Relaxed structures: Y6BiP2Te3

In Y6BiP2Te3, one Y atom in 18 (next to 1 Bi, 2 P and 3 Te) was replaced by Sc, Zr or Gd. All runs used one cell of 36 atoms, in which the atoms and the lattice relaxed.

Y6BiP2Te3 (P-1), relaxed in PBEsol:
{"group": "P-1", "cell": {"a": 4.154, "b": 8.519, "c": 9.461, "alpha": 76.25, "beta": 77.35, "gamma": 89.99}, "sites": [["Bi", "1a", 0, 0, 0], ["P", "2i", 0.3295, 0.6608, 0.3404], ["Te", "1c", 0, 0.5, 0], ["Te", "2i", 0.3398, 0.1662, 0.3196], ["Y", "2i", 0.1729, 0.1214, 0.6554], ["Y", "2i", 0.1764, 0.5651, 0.6473], ["Y", "2i", 0.4823, 0.7396, 0.0353]]}

Y6BiP2Te3 (P-1), relaxed in HSE06:
{"group": "P-1", "cell": {"a": 4.196, "b": 8.605, "c": 9.559, "alpha": 76.15, "beta": 77.35, "gamma": 89.99}, "sites": [["Bi", "1a", 0, 0, 0], ["P", "2i", 0.3303, 0.6611, 0.339], ["Te", "1c", 0, 0.5, 0], ["Te", "2i", 0.3387, 0.166, 0.3218], ["Y", "2i", 0.1721, 0.1224, 0.6568], ["Y", "2i", 0.1772, 0.5645, 0.6455], ["Y", "2i", 0.4829, 0.7408, 0.0343]]}

Sc substituting for Y (next to 1 Bi, 2 P and 3 Te) in Y6BiP2Te3 (P-1), 1 in 18, relaxed in PBEsol:
36
Lattice="-2.0786 4.1454 8.2496 -7.1201 2.0697 -8.2567 -9.2027 -6.221 -0.0081" pbc="T T T"
Te -10.405 -0.007 -6.891
P -13.89 -2.112 -5.488
Y -11.269 -2.09 -4.681
Te -8.16 2.067 -4.135
Y -14.257 -0.025 -3.617
Y -5.055 2.083 -3.575
P -11.623 -4.152 -2.803
P -11.625 -0.007 -2.818
Y -8.97 -4.143 -2.17
Y -8.976 -0.005 -2.155
Y -8.973 4.139 -2.165
Te -5.891 0 -1.367
Te -15.124 -2.016 -1.333
Y -12.124 -2.079 -1.016
Y -2.874 -0.002 -0.986
Y -12.125 2.066 -1.02
Bi -9.205 -2.079 -0.012
Bi -18.292 -0.004 -0.02
Bi -9.206 2.072 -0.011
Y -6.283 -2.087 0.982
Y -6.284 2.088 0.987
Sc -15.514 -0.006 1.126
Te -12.585 -0.005 1.332
Te -3.285 2.071 1.367
Y -9.418 -4.163 2.128
Y -9.45 -0.003 2.128
Y -9.415 4.158 2.127
P -6.792 -0.001 2.782
P -6.77 4.179 2.781
Y -13.35 -2.065 3.571
Y -4.156 -0.001 3.578
Te -10.244 -2.081 4.102
Te -10.237 2.078 4.106
Y -7.136 2.079 4.656
P -4.504 2.075 5.445
Te -7.999 -0.059 6.909

Sc substituting for Y (next to 1 Bi, 2 P and 3 Te) in Y6BiP2Te3 (P-1), 1 in 18, relaxed in r2SCAN:
36
Lattice="-2.1172 4.2065 8.362 -7.2129 2.1015 -8.3598 -9.3332 -6.3125 0.0019" pbc="T T T"
Te -10.573 -0.004 -6.975
P -14.097 -2.14 -5.547
Y -11.446 -2.122 -4.727
Te -8.272 2.099 -4.18
Y -14.439 -0.026 -3.652
Y -5.102 2.112 -3.628
P -11.768 -4.213 -2.824
P -11.775 -0.005 -2.84
Y -9.079 -4.204 -2.172
Y -9.091 -0.004 -2.163
Y -9.083 4.203 -2.17
Te -5.948 -0.001 -1.379
Te -15.309 -2.06 -1.345
Y -12.279 -2.108 -1.024
Y -2.898 -0.001 -1.005
Y -12.279 2.098 -1.025
Bi -9.339 -2.107 -0.001
Bi -18.558 -0.003 0.003
Bi -9.339 2.102 -0.001
Y -6.394 -2.121 1.008
Y -6.395 2.12 1.011
Sc -15.761 -0.004 1.179
Te -12.793 -0.004 1.363
Te -3.359 2.101 1.386
Y -9.564 -4.225 2.154
Y -9.591 -0.002 2.157
Y -9.561 4.22 2.154
P -6.902 -0.001 2.823
P -6.883 4.238 2.821
Y -13.563 -2.091 3.637
Y -4.237 -0.001 3.636
Te -10.395 -2.11 4.167
Te -10.389 2.108 4.172
Y -7.223 2.114 4.718
P -4.558 2.105 5.526
Te -8.09 -0.044 6.999

Sc substituting for Y (next to 1 Bi, 2 P and 3 Te) in Y6BiP2Te3 (P-1), 1 in 18, relaxed in HSE06:
36
Lattice="-2.1086 4.1867 8.331 -7.1853 2.0912 -8.3291 -9.2974 -6.2831 0.0015" pbc="T T T"
Te -10.524 -0.005 -6.949
P -14.04 -2.133 -5.529
Y -11.4 -2.114 -4.709
Te -8.239 2.088 -4.165
Y -14.383 -0.027 -3.641
Y -5.083 2.103 -3.612
P -11.726 -4.194 -2.814
P -11.731 -0.006 -2.831
Y -9.049 -4.184 -2.169
Y -9.06 -0.005 -2.158
Y -9.054 4.181 -2.166
Te -5.932 -0.001 -1.374
Te -15.259 -2.043 -1.335
Y -12.236 -2.1 -1.023
Y -2.889 -0.001 -1.001
Y -12.235 2.088 -1.024
Bi -9.303 -2.098 -0.001
Bi -18.482 -0.004 0
Bi -9.303 2.092 -0.001
Y -6.365 -2.11 1.005
Y -6.365 2.11 1.008
Sc -15.694 -0.005 1.172
Te -12.739 -0.004 1.356
Te -3.339 2.091 1.382
Y -9.526 -4.206 2.148
Y -9.523 4.2 2.148
Y -9.551 -0.003 2.152
P -6.874 -0.001 2.813
P -6.854 4.221 2.81
Y -13.509 -2.081 3.624
Y -4.219 -0.001 3.622
Te -10.354 -2.101 4.152
Te -10.347 2.099 4.155
Y -7.196 2.104 4.701
P -4.543 2.096 5.504
Te -8.068 -0.051 6.977

Zr substituting for Y (next to 1 Bi, 2 P and 3 Te) in Y6BiP2Te3 (P-1), 1 in 18, relaxed in PBEsol:
36
Lattice="-2.0814 4.1453 8.2442 -7.1141 2.0685 -8.2467 -9.1985 -6.2181 -0.0052" pbc="T T T"
Te -10.393 -0.011 -6.887
P -13.883 -2.103 -5.459
Y -11.267 -2.105 -4.689
Te -8.157 2.063 -4.125
Y -14.251 -0.054 -3.633
Y -5.05 2.081 -3.583
P -11.61 -4.152 -2.789
P -11.618 -0.006 -2.819
Y -8.956 -4.132 -2.174
Y -8.971 4.136 -2.171
Y -8.969 -0.01 -2.149
Te -5.885 0.004 -1.355
Te -15.126 -1.982 -1.297
Y -12.124 -2.077 -1.021
Y -2.872 -0.003 -0.983
Y -12.121 2.068 -1.023
Bi -9.206 -2.082 -0.007
Bi -18.278 0 -0.022
Bi -9.207 2.075 -0.009
Y -6.281 -2.101 0.983
Y -6.282 2.1 0.987
Zr -15.529 -0.004 1.223
Te -12.587 -0.004 1.326
Te -3.279 2.076 1.364
Y -9.4 -4.173 2.13
Y -9.434 -0.001 2.131
Y -9.398 4.17 2.127
P -6.789 0.003 2.781
P -6.768 4.169 2.801
Y -13.351 -2.046 3.558
Y -4.158 -0.001 3.57
Te -10.246 -2.08 4.094
Te -10.239 2.085 4.095
Y -7.14 2.109 4.641
P -4.506 2.077 5.435
Te -8.002 -0.093 6.931

Zr substituting for Y (next to 1 Bi, 2 P and 3 Te) in Y6BiP2Te3 (P-1), 1 in 18, relaxed in r2SCAN:
36
Lattice="-2.1195 4.2071 8.3582 -7.2075 2.1006 -8.3521 -9.3292 -6.3109 0.0043" pbc="T T T"
Te -10.561 -0.006 -6.973
P -14.088 -2.127 -5.522
Y -11.447 -2.138 -4.741
Te -8.272 2.096 -4.171
Y -14.435 -0.06 -3.671
Y -5.097 2.11 -3.647
P -11.754 -4.213 -2.809
P -11.768 -0.003 -2.84
Y -9.061 -4.195 -2.174
Y -9.083 -0.01 -2.157
Y -9.079 4.201 -2.173
Te -5.943 0.004 -1.369
Te -15.31 -2.036 -1.313
Y -12.279 -2.105 -1.028
Y -2.897 -0.004 -1
Y -12.277 2.1 -1.023
Bi -9.341 -2.11 0.005
Bi -18.547 0 0
Bi -9.342 2.104 0.002
Y -6.392 -2.132 1.006
Y -6.392 2.13 1.008
Zr -15.782 -0.003 1.283
Te -12.798 -0.003 1.357
Te -3.354 2.104 1.383
Y -9.54 -4.239 2.158
Y -9.574 -0.001 2.163
Y -9.537 4.236 2.155
P -6.897 0.001 2.822
P -6.878 4.225 2.838
Y -13.566 -2.074 3.62
Y -4.239 -0.001 3.628
Te -10.399 -2.111 4.16
Te -10.392 2.115 4.162
Y -7.227 2.15 4.698
P -4.56 2.106 5.519
Te -8.091 -0.067 7.014

Zr substituting for Y (next to 1 Bi, 2 P and 3 Te) in Y6BiP2Te3 (P-1), 1 in 18, relaxed in HSE06:
36
Lattice="-2.1104 4.1873 8.3272 -7.1779 2.09 -8.3211 -9.2913 -6.2816 0.0039" pbc="T T T"
Te -10.509 -0.008 -6.946
P -14.028 -2.121 -5.499
Y -11.4 -2.131 -4.726
Te -8.238 2.084 -4.156
Y -14.378 -0.066 -3.661
Y -5.078 2.101 -3.632
P -11.707 -4.194 -2.798
P -11.721 -0.004 -2.832
Y -9.025 -4.174 -2.171
Y -9.047 -0.011 -2.151
Y -9.045 4.179 -2.17
Te -5.925 0.005 -1.361
Te -15.257 -2.015 -1.299
Y -12.234 -2.096 -1.026
Y -2.887 -0.004 -0.995
Y -12.231 2.089 -1.02
Bi -9.304 -2.102 0.005
Bi -18.465 -0.001 -0.004
Bi -9.304 2.095 0.003
Y -6.362 -2.128 1.006
Y -6.362 2.124 1.007
Zr -15.712 -0.003 1.278
Te -12.742 -0.004 1.349
Te -3.331 2.095 1.38
Y -9.492 4.22 2.149
Y -9.495 -4.223 2.151
Y -9.533 -0.001 2.156
P -6.869 0.002 2.812
P -6.848 4.207 2.831
Y -13.511 -2.062 3.604
Y -4.222 -0.002 3.613
Te -10.358 -2.103 4.141
Te -10.351 2.107 4.144
Y -7.2 2.144 4.679
P -4.543 2.096 5.497
Te -8.066 -0.08 6.996

Gd substituting for Y (next to 1 Bi, 2 P and 3 Te) in Y6BiP2Te3 (P-1), 1 in 18, spin-polarized, relaxed in PBEsol:
36
Lattice="-2.0836 4.1576 8.2637 -7.1507 2.075 -8.2737 -9.2377 -6.2376 -0.0122" pbc="T T T"
Te -10.451 -0.005 -6.903
P -13.952 -2.077 -5.476
Y -11.317 -2.078 -4.682
Te -8.196 -2.083 -4.139
Te -8.195 2.076 -4.142
Y -14.308 0.001 -3.608
Y -5.071 2.074 -3.606
P -11.674 -4.161 -2.819
P -11.673 -0.004 -2.816
Y -9.021 -4.161 -2.159
Y -9.02 -0.002 -2.162
Y -9.018 4.155 -2.159
Te -15.169 -2.098 -1.406
Te -5.941 0 -1.383
Y -12.165 -2.084 -1.016
Y -2.938 -0.004 -1.009
Y -12.164 2.073 -1.016
Bi -9.236 -2.08 -0.01
Bi -0.018 -0.001 0.003
Bi -9.235 2.075 -0.01
Y -6.307 -2.073 0.998
Gd -15.535 -0.001 0.952
Y -6.306 2.074 0.998
Te -12.517 -0.004 1.366
Te -3.299 2.075 1.371
Y -9.455 -4.154 2.143
Y -9.45 -0.002 2.143
Y -9.453 4.15 2.145
P -6.797 -0.001 2.798
P -6.799 4.151 2.796
Y -13.401 -2.085 3.58
Y -4.164 -0.001 3.592
Te -10.279 -2.079 4.124
Y -7.155 2.075 4.662
P -4.52 2.077 5.458
Te -8.018 0.017 6.872

Gd substituting for Y (next to 1 Bi, 2 P and 3 Te) in Y6BiP2Te3 (P-1), 1 in 18, spin-polarized, relaxed in r2SCAN:
36
Lattice="-2.1231 4.2182 8.3752 -7.2451 2.1064 -8.3756 -9.3708 -6.3285 -0.0019" pbc="T T T"
Te -10.624 -0.004 -6.986
P -14.163 -2.103 -5.533
Y -11.495 -2.11 -4.728
Te -8.31 -2.112 -4.187
Te -8.309 2.107 -4.188
Y -5.12 2.106 -3.653
Y -14.491 -0.001 -3.647
P -11.825 -4.221 -2.839
P -11.824 -0.003 -2.837
Y -9.137 -4.221 -2.167
Y -9.136 -0.002 -2.169
Y -9.135 4.217 -2.167
Te -15.359 -2.124 -1.403
Te -5.996 0 -1.391
Y -12.32 -2.113 -1.024
Y -2.957 -0.003 -1.027
Y -12.318 2.104 -1.023
Bi -9.37 -2.111 -0.001
Bi -0.017 0 0
Bi -9.368 2.107 -0.001
Y -6.42 -2.108 1.025
Gd -15.784 -0.001 1.006
Y -6.419 2.108 1.024
Te -12.727 -0.004 1.394
Te -3.377 2.107 1.39
Y -9.604 -4.218 2.169
Y -9.601 -0.002 2.168
Y -9.602 4.214 2.17
P -6.913 -0.001 2.837
P -6.916 4.209 2.842
Y -13.619 -2.112 3.646
Y -4.248 -0.001 3.648
Te -10.432 -2.11 4.188
Y -7.245 2.107 4.726
P -4.578 2.107 5.537
Te -8.114 0.012 6.975

Gd substituting for Y (next to 1 Bi, 2 P and 3 Te) in Y6BiP2Te3 (P-1), 1 in 18, spin-polarized, relaxed in HSE06:
36
Lattice="-2.1145 4.1993 8.3451 -7.2186 2.0966 -8.3461 -9.336 -6.3004 -0.0026" pbc="T T T"
Te -10.576 -0.005 -6.961
P -14.109 -2.092 -5.511
Y -11.452 -2.103 -4.713
Te -8.279 -2.103 -4.173
Te -8.278 2.097 -4.173
Y -14.439 -0.002 -3.634
Y -5.102 2.095 -3.641
P -11.783 -4.202 -2.831
P -11.782 -0.003 -2.829
Y -9.107 -4.202 -2.162
Y -9.106 -0.003 -2.165
Y -9.104 4.198 -2.162
Te -15.311 -2.117 -1.402
Te -5.983 0 -1.387
Y -12.28 -2.104 -1.023
Y -2.953 -0.003 -1.026
Y -12.278 2.094 -1.021
Bi -9.335 -2.102 -0.001
Bi -0.02 0 0
Bi -9.333 2.098 -0.001
Y -6.391 -2.099 1.022
Gd -15.72 -0.001 1.005
Y -6.39 2.1 1.021
Te -12.667 -0.005 1.389
Te -3.356 2.098 1.386
Y -9.563 -4.2 2.163
Y -9.559 -0.002 2.162
Y -9.562 4.195 2.164
P -6.884 -0.001 2.827
P -6.888 4.188 2.834
Y -13.567 -2.102 3.631
Y -4.23 -0.001 3.634
Te -10.393 -2.101 4.172
Y -7.219 2.099 4.709
P -4.562 2.097 5.516
Te -8.091 0.015 6.946
